Relaxed structures: Sc3InGaN5

In Sc3InGaN5, a fraction x of the Sc atoms was replaced by Lu. Every composition used one cell of 10 atoms with 3 of these sites, and the atoms and the lattice relaxed.

LuSc2InGaN5 (Imm2), relaxed in PBEsol:
{"group": "Imm2", "cell": {"a": 3.203, "b": 4.562, "c": 15.79}, "sites": [["Ga", "2a", 0, 0, 0.4003], ["In", "2a", 0, 0, 0.7985], ["Lu", "2a", 0, 0, 0.9964], ["N", "2b", 0, 0.5, 0.1938], ["N", "2b", 0, 0.5, 0.3978], ["N", "2b", 0, 0.5, 0.6057], ["N", "2b", 0, 0.5, 0.8077], ["N", "2b", 0, 0.5, 0.9983], ["Sc", "2a", 0, 0, 0.2015], ["Sc", "2a", 0, 0, 0.6001]]}

LuSc2InGaN5 (Imm2), relaxed in r2SCAN:
{"group": "Imm2", "cell": {"a": 3.213, "b": 4.585, "c": 15.871}, "sites": [["Ga", "2a", 0, 0, 0.3999], ["In", "2a", 0, 0, 0.799], ["Lu", "2a", 0, 0, 0.9963], ["N", "2b", 0, 0.5, 0.1945], ["N", "2b", 0, 0.5, 0.3976], ["N", "2b", 0, 0.5, 0.6056], ["N", "2b", 0, 0.5, 0.8077], ["N", "2b", 0, 0.5, 0.9975], ["Sc", "2a", 0, 0, 0.2016], ["Sc", "2a", 0, 0, 0.6001]]}

Lu2ScInGaN5 (Imm2), relaxed in PBEsol:
{"group": "Imm2", "cell": {"a": 3.236, "b": 4.619, "c": 15.934}, "sites": [["Ga", "2a", 0, 0, 0.4018], ["In", "2a", 0, 0, 0.8], ["Lu", "2a", 0, 0, 0.2028], ["Lu", "2a", 0, 0, 0.9955], ["N", "2b", 0, 0.5, 0.1931], ["N", "2b", 0, 0.5, 0.3973], ["N", "2b", 0, 0.5, 0.6013], ["N", "2b", 0, 0.5, 0.8119], ["N", "2b", 0, 0.5, 0.9984], ["Sc", "2a", 0, 0, 0.5978]]}

Lu2ScInGaN5 (Imm2), relaxed in r2SCAN:
{"group": "Imm2", "cell": {"a": 3.246, "b": 4.643, "c": 16.02}, "sites": [["Ga", "2a", 0, 0, 0.4013], ["In", "2a", 0, 0, 0.8005], ["Lu", "2a", 0, 0, 0.2028], ["Lu", "2a", 0, 0, 0.9955], ["N", "2b", 0, 0.5, 0.194], ["N", "2b", 0, 0.5, 0.3971], ["N", "2b", 0, 0.5, 0.6013], ["N", "2b", 0, 0.5, 0.8119], ["N", "2b", 0, 0.5, 0.9978], ["Sc", "2a", 0, 0, 0.5979]]}

Lu3InGaN5 (Imm2), relaxed in PBEsol:
{"group": "Imm2", "cell": {"a": 3.269, "b": 4.685, "c": 16.057}, "sites": [["Ga", "2a", 0, 0, 0.4007], ["In", "2a", 0, 0, 0.801], ["Lu", "2a", 0, 0, 0.2047], ["Lu", "2a", 0, 0, 0.5976], ["Lu", "2a", 0, 0, 0.9938], ["N", "2b", 0, 0.5, 0.1976], ["N", "2b", 0, 0.5, 0.3976], ["N", "2b", 0, 0.5, 0.6015], ["N", "2b", 0, 0.5, 0.8111], ["N", "2b", 0, 0.5, 0.9943]]}

Lu3InGaN5 (Imm2), relaxed in r2SCAN:
{"group": "Imm2", "cell": {"a": 3.278, "b": 4.709, "c": 16.145}, "sites": [["Ga", "2a", 0, 0, 0.4004], ["In", "2a", 0, 0, 0.8014], ["Lu", "2a", 0, 0, 0.2047], ["Lu", "2a", 0, 0, 0.5977], ["Lu", "2a", 0, 0, 0.9938], ["N", "2b", 0, 0.5, 0.1983], ["N", "2b", 0, 0.5, 0.3975], ["N", "2b", 0, 0.5, 0.6015], ["N", "2b", 0, 0.5, 0.8111], ["N", "2b", 0, 0.5, 0.9937]]}
